Crystal record: In5Ga2NSb6 (R3m)

This crystal was derived from In5Ga2AsSb6 (R3m; itself made from InSb by substitution) by replacing As by N.

Method
r2SCAN: meta-GGA DFT (VASP), gave the structure
PBEsol: plane-wave DFT (VASP), relaxed for itself
PET-OMat-S: machine-learned potential, relaxed for itself

Computing times, on virtual CPUs of a shared Intel Xeon server
Method | k-points | One run
r2SCAN (VASP) | 7×7×7 | 7 min on 16 CPUs
PBEsol (VASP) | 7×7×7 | 4.6 min on 12 CPUs
HSE06 (VASP) | 4×4×4 | 95 min on 16 CPUs
PET-OMat-S | n/a | under 1 s on 1 CPU
One run is the wall time to compute the 14-atom cell from scratch, at fixed geometry with those k-points, plus any analysis of its bands, orbitals and charges, which differs between methods.

A machine-learned potential finds that this structure, once disturbed, distorts and gains at least 34 meV per atom. The density of states is a broadened average over interpolated bands, and can be 20% or more from the value at the Fermi level itself.

Properties
Property | r2SCAN | PBEsol | PET-OMat-S
Formation energy (eV/atom) | −0.067 | 0.061 | 0.034
Volume per atom (Å³) | 30.52 | 30.04 | 31.74
Density of states within 0.4 eV of E_F (states/eV per atom) | 0.12 | 0.15 | n/a

It has no band gap in r2SCAN.

Stability
At 0 K, PET-OMat-S finds it unstable against strain.

Structure
The crystal is trigonal, R3m (No. 160, hexagonal axes), with a = 4.415 Å, c = 75.941 Å. Its sites are Ga 3a (0, 0, 0.4220), 3a (0, 0, 0.7081); N 3a (0, 0, 0.6828); In 3a (0, 0, 0.0102), 3a (0, 0, 0.2917), 3a (0, 0, 0.5735), 3a (0, 0, 0.8554), 3a (0, 0, 0.1372); Sb 3a (0, 0, 0.9725), 3a (0, 0, 0.2545), 3a (0, 0, 0.5364), 3a (0, 0, 0.8184), 3a (0, 0, 0.1001), 3a (0, 0, 0.3872).